Relaxed structures: TiIrRhIn

Biaxial strain was applied to TiIrRhIn in the (001) plane. Positive strain is tensile. The atoms and the rest of the lattice relaxed, so that the only stress is the imposed one.

TiIrRhIn (I-4m2), relaxed in SCAN+rVV10 (VASP):
{"group": "I-4m2", "cell": {"a": 4.18, "c": 6.97}, "sites": [["In", "2b", 0, 0, 0.5], ["Ir", "2c", 0, 0.5, 0.25], ["Rh", "2d", 0, 0.5, 0.75], ["Ti", "2a", 0, 0, 0]]}

TiIrRhIn (I-4m2), relaxed in optB88-vdW (SIESTA):
{"group": "I-4m2", "cell": {"a": 4.259, "c": 7.078}, "sites": [["In", "2b", 0, 0, 0.5], ["Ir", "2c", 0, 0.5, 0.25], ["Rh", "2d", 0, 0.5, 0.75], ["Ti", "2a", 0, 0, 0]]}

TiIrRhIn (I-4m2), -1% biaxial strain in the (001) plane, relaxed in r2SCAN (our DFT code):
{"group": "I-4m2", "cell": {"a": 4.177, "c": 7.079}, "sites": [["In", "2b", 0, 0, 0.5], ["Ir", "2c", 0, 0.5, 0.25], ["Rh", "2d", 0, 0.5, 0.75], ["Ti", "2a", 0, 0, 0]]}

TiIrRhIn (I-4m2), -1% biaxial strain in the (001) plane, relaxed in PBEsol (our DFT code):
{"group": "I-4m2", "cell": {"a": 4.14, "c": 7.1}, "sites": [["In", "2b", 0, 0, 0.5], ["Ir", "2c", 0, 0.5, 0.25], ["Rh", "2d", 0, 0.5, 0.75], ["Ti", "2a", 0, 0, 0]]}

TiIrRhIn (I-4m2), -1% biaxial strain in the (001) plane, relaxed in LDA (VASP):
{"group": "I-4m2", "cell": {"a": 4.109, "c": 7.073}, "sites": [["In", "2b", 0, 0, 0.5], ["Ir", "2c", 0, 0.5, 0.25], ["Rh", "2d", 0, 0.5, 0.75], ["Ti", "2a", 0, 0, 0]]}

TiIrRhIn (I-4m2), -1% biaxial strain in the (001) plane, relaxed in SCAN+rVV10 (VASP):
{"group": "I-4m2", "cell": {"a": 4.139, "c": 7.05}, "sites": [["In", "2b", 0, 0, 0.5], ["Ir", "2c", 0, 0.5, 0.25], ["Rh", "2d", 0, 0.5, 0.75], ["Ti", "2a", 0, 0, 0]]}

TiIrRhIn (I-4m2), -1% biaxial strain in the (001) plane, relaxed in HSE06 (our DFT code):
{"group": "I-4m2", "cell": {"a": 4.171, "c": 7.025}, "sites": [["In", "2b", 0, 0, 0.5], ["Ir", "2c", 0, 0.5, 0.25], ["Rh", "2d", 0, 0.5, 0.75], ["Ti", "2a", 0, 0, 0]]}

TiIrRhIn (I-4m2), -0.5% biaxial strain in the (001) plane, relaxed in r2SCAN (our DFT code):
{"group": "I-4m2", "cell": {"a": 4.198, "c": 7.039}, "sites": [["In", "2b", 0, 0, 0.5], ["Ir", "2c", 0, 0.5, 0.25], ["Rh", "2d", 0, 0.5, 0.75], ["Ti", "2a", 0, 0, 0]]}

TiIrRhIn (I-4m2), -0.5% biaxial strain in the (001) plane, relaxed in PBEsol (our DFT code):
{"group": "I-4m2", "cell": {"a": 4.16, "c": 7.058}, "sites": [["In", "2b", 0, 0, 0.5], ["Ir", "2c", 0, 0.5, 0.25], ["Rh", "2d", 0, 0.5, 0.75], ["Ti", "2a", 0, 0, 0]]}

TiIrRhIn (I-4m2), -0.5% biaxial strain in the (001) plane, relaxed in LDA (VASP):
{"group": "I-4m2", "cell": {"a": 4.13, "c": 7.031}, "sites": [["In", "2b", 0, 0, 0.5], ["Ir", "2c", 0, 0.5, 0.25], ["Rh", "2d", 0, 0.5, 0.75], ["Ti", "2a", 0, 0, 0]]}

TiIrRhIn (I-4m2), -0.5% biaxial strain in the (001) plane, relaxed in SCAN+rVV10 (VASP):
{"group": "I-4m2", "cell": {"a": 4.159, "c": 7.01}, "sites": [["In", "2b", 0, 0, 0.5], ["Ir", "2c", 0, 0.5, 0.25], ["Rh", "2d", 0, 0.5, 0.75], ["Ti", "2a", 0, 0, 0]]}

TiIrRhIn (I-4m2), -0.5% biaxial strain in the (001) plane, relaxed in HSE06 (our DFT code):
{"group": "I-4m2", "cell": {"a": 4.193, "c": 6.989}, "sites": [["In", "2b", 0, 0, 0.5], ["Ir", "2c", 0, 0.5, 0.25], ["Rh", "2d", 0, 0.5, 0.75], ["Ti", "2a", 0, 0, 0]]}

TiIrRhIn (I-4m2), +0.5% biaxial strain in the (001) plane, relaxed in r2SCAN (our DFT code):
{"group": "I-4m2", "cell": {"a": 4.241, "c": 6.965}, "sites": [["In", "2b", 0, 0, 0.5], ["Ir", "2c", 0, 0.5, 0.25], ["Rh", "2d", 0, 0.5, 0.75], ["Ti", "2a", 0, 0, 0]]}

TiIrRhIn (I-4m2), +0.5% biaxial strain in the (001) plane, relaxed in PBEsol (our DFT code):
{"group": "I-4m2", "cell": {"a": 4.202, "c": 6.979}, "sites": [["In", "2b", 0, 0, 0.5], ["Ir", "2c", 0, 0.5, 0.25], ["Rh", "2d", 0, 0.5, 0.75], ["Ti", "2a", 0, 0, 0]]}

TiIrRhIn (I-4m2), +0.5% biaxial strain in the (001) plane, relaxed in LDA (VASP):
{"group": "I-4m2", "cell": {"a": 4.171, "c": 6.95}, "sites": [["In", "2b", 0, 0, 0.5], ["Ir", "2c", 0, 0.5, 0.25], ["Rh", "2d", 0, 0.5, 0.75], ["Ti", "2a", 0, 0, 0]]}

TiIrRhIn (I-4m2), +0.5% biaxial strain in the (001) plane, relaxed in SCAN+rVV10 (VASP):
{"group": "I-4m2", "cell": {"a": 4.201, "c": 6.933}, "sites": [["In", "2b", 0, 0, 0.5], ["Ir", "2c", 0, 0.5, 0.25], ["Rh", "2d", 0, 0.5, 0.75], ["Ti", "2a", 0, 0, 0]]}

TiIrRhIn (I-4m2), +0.5% biaxial strain in the (001) plane, relaxed in HSE06 (our DFT code):
{"group": "I-4m2", "cell": {"a": 4.235, "c": 6.92}, "sites": [["In", "2b", 0, 0, 0.5], ["Ir", "2c", 0, 0.5, 0.25], ["Rh", "2d", 0, 0.5, 0.75], ["Ti", "2a", 0, 0, 0]]}

TiIrRhIn (I-4m2), +1% biaxial strain in the (001) plane, relaxed in r2SCAN (our DFT code):
{"group": "I-4m2", "cell": {"a": 4.262, "c": 6.929}, "sites": [["In", "2b", 0, 0, 0.5], ["Ir", "2c", 0, 0.5, 0.25], ["Rh", "2d", 0, 0.5, 0.75], ["Ti", "2a", 0, 0, 0]]}

TiIrRhIn (I-4m2), +1% biaxial strain in the (001) plane, relaxed in PBEsol (our DFT code):
{"group": "I-4m2", "cell": {"a": 4.223, "c": 6.941}, "sites": [["In", "2b", 0, 0, 0.5], ["Ir", "2c", 0, 0.5, 0.25], ["Rh", "2d", 0, 0.5, 0.75], ["Ti", "2a", 0, 0, 0]]}

TiIrRhIn (I-4m2), +1% biaxial strain in the (001) plane, relaxed in LDA (VASP):
{"group": "I-4m2", "cell": {"a": 4.192, "c": 6.911}, "sites": [["In", "2b", 0, 0, 0.5], ["Ir", "2c", 0, 0.5, 0.25], ["Rh", "2d", 0, 0.5, 0.75], ["Ti", "2a", 0, 0, 0]]}

TiIrRhIn (I-4m2), +1% biaxial strain in the (001) plane, relaxed in SCAN+rVV10 (VASP):
{"group": "I-4m2", "cell": {"a": 4.222, "c": 6.899}, "sites": [["In", "2b", 0, 0, 0.5], ["Ir", "2c", 0, 0.5, 0.25], ["Rh", "2d", 0, 0.5, 0.75], ["Ti", "2a", 0, 0, 0]]}

TiIrRhIn (I-4m2), +1% biaxial strain in the (001) plane, relaxed in HSE06 (our DFT code):
{"group": "I-4m2", "cell": {"a": 4.256, "c": 6.885}, "sites": [["In", "2b", 0, 0, 0.5], ["Ir", "2c", 0, 0.5, 0.25], ["Rh", "2d", 0, 0.5, 0.75], ["Ti", "2a", 0, 0, 0]]}

TiIrRhIn (I-4m2), +1% biaxial strain in the (001) plane, relaxed in optB88-vdW (SIESTA):
{"group": "I-4m2", "cell": {"a": 4.302, "c": 7.004}, "sites": [["In", "2b", 0, 0, 0.5], ["Ir", "2c", 0, 0.5, 0.25], ["Rh", "2d", 0, 0.5, 0.75], ["Ti", "2a", 0, 0, 0]]}

TiIrRhIn (I-4m2), +1% biaxial strain in the (001) plane, other dimensions held, relaxed in r2SCAN (our DFT code):
{"group": "I-4m2", "cell": {"a": 4.262, "c": 7.001}, "sites": [["In", "2b", 0, 0, 0.5], ["Ir", "2c", 0, 0.5, 0.25], ["Rh", "2d", 0, 0.5, 0.75], ["Ti", "2a", 0, 0, 0]]}

TiIrRhIn (I-4m2), +1% biaxial strain in the (001) plane, other dimensions held, relaxed in PBEsol (our DFT code):
{"group": "I-4m2", "cell": {"a": 4.223, "c": 7.018}, "sites": [["In", "2b", 0, 0, 0.5], ["Ir", "2c", 0, 0.5, 0.25], ["Rh", "2d", 0, 0.5, 0.75], ["Ti", "2a", 0, 0, 0]]}

TiIrRhIn (I-4m2), +1% biaxial strain in the (001) plane, other dimensions held, relaxed in LDA (VASP):
{"group": "I-4m2", "cell": {"a": 4.192, "c": 6.99}, "sites": [["In", "2b", 0, 0, 0.5], ["Ir", "2c", 0, 0.5, 0.25], ["Rh", "2d", 0, 0.5, 0.75], ["Ti", "2a", 0, 0, 0]]}

TiIrRhIn (I-4m2), +1% biaxial strain in the (001) plane, other dimensions held, relaxed in SCAN+rVV10 (VASP):
{"group": "I-4m2", "cell": {"a": 4.222, "c": 6.97}, "sites": [["In", "2b", 0, 0, 0.5], ["Ir", "2c", 0, 0.5, 0.25], ["Rh", "2d", 0, 0.5, 0.75], ["Ti", "2a", 0, 0, 0]]}

TiIrRhIn (I-4m2), +1% biaxial strain in the (001) plane, other dimensions held, relaxed in HSE06 (our DFT code):
{"group": "I-4m2", "cell": {"a": 4.256, "c": 6.954}, "sites": [["In", "2b", 0, 0, 0.5], ["Ir", "2c", 0, 0.5, 0.25], ["Rh", "2d", 0, 0.5, 0.75], ["Ti", "2a", 0, 0, 0]]}
